Relaxed structures: Al2Bi2Te3

In Al2Bi2Te3, one Te atom in 12 (3-fold site) was replaced by Se or Br. All runs used one cell of 28 atoms, in which the atoms and the lattice relaxed.

Al2Bi2Te3 (R-3m), relaxed in PBEsol (VASP):
{"group": "R-3m", "cell": {"a": 4.081, "c": 41.498}, "sites": [["Al", "6c", 0, 0, 0.2904], ["Bi", "6c", 0, 0, 0.1441], ["Te", "3a", 0, 0, 0], ["Te", "6c", 0, 0, 0.4101]]}

Se substituting for Te (3-fold site) in Al2Bi2Te3 (R-3m), 1 in 12, relaxed in PBEsol (VASP):
{"group": "R3m", "cell": {"a": 8.116, "c": 41.511}, "sites": [["Al", "3a", 0, 0, 0.29], ["Al", "3a", 0, 0, 0.7096], ["Al", "9b", 0.1697, 0.3395, 0.6243], ["Al", "9b", 0.1746, 0.3493, 0.044], ["Bi", "3a", 0, 0, 0.1452], ["Bi", "3a", 0, 0, 0.8533], ["Bi", "9b", 0.0067, 0.5033, 0.143], ["Bi", "9b", 0.1685, 0.3369, 0.1897], ["Se", "3a", 0, 0, 0.4067], ["Te", "3a", 0, 0, 0.0005], ["Te", "3a", 0, 0, 0.5917], ["Te", "9b", 0.0005, 0.5002, 0.5895], ["Te", "9b", 0.0022, 0.5011, 0.0003], ["Te", "9b", 0.1667, 0.3333, 0.7435]]}

Br substituting for Te (3-fold site) in Al2Bi2Te3 (R-3m), 1 in 12, relaxed in PBEsol (VASP):
{"group": "R3m", "cell": {"a": 8.14, "c": 42.004}, "sites": [["Al", "3a", 0, 0, 0.2911], ["Al", "3a", 0, 0, 0.7093], ["Al", "9b", 0.0001, 0.5, 0.2908], ["Al", "9b", 0.0108, 0.5054, 0.7073], ["Bi", "3a", 0, 0, 0.1454], ["Bi", "3a", 0, 0, 0.854], ["Bi", "9b", 0.0009, 0.5005, 0.8569], ["Bi", "9b", 0.008, 0.504, 0.1447], ["Br", "3a", 0, 0, 0.4051], ["Te", "3a", 0, 0, 0.5914], ["Te", "3a", 0, 0, 0.9998], ["Te", "9b", 0.0004, 0.5002, 0.591], ["Te", "9b", 0.0009, 0.5004, 0.4098], ["Te", "9b", 0.0034, 0.5017, 0.0008]]}
